Relaxed structures: YNi2Ge2

In YNi2Ge2, every Y atom was replaced by Gd or Lu. Each began in the structure of YNi2Ge2, and the atoms and the lattice relaxed within its symmetry.

GdNi2Ge2 (I4/mmm), spin-polarized, relaxed in PBE:
{"group": "I4/mmm", "cell": {"a": 4.098, "c": 9.839}, "sites": [["Gd", "2a", 0, 0, 0], ["Ge", "4e", 0, 0, 0.3701], ["Ni", "4d", 0, 0.5, 0.25]]}

LuNi2Ge2 (I4/mmm), relaxed in PBE:
{"group": "I4/mmm", "cell": {"a": 4.031, "c": 9.77}, "sites": [["Ge", "4e", 0, 0, 0.3729], ["Lu", "2a", 0, 0, 0], ["Ni", "4d", 0, 0.5, 0.25]]}
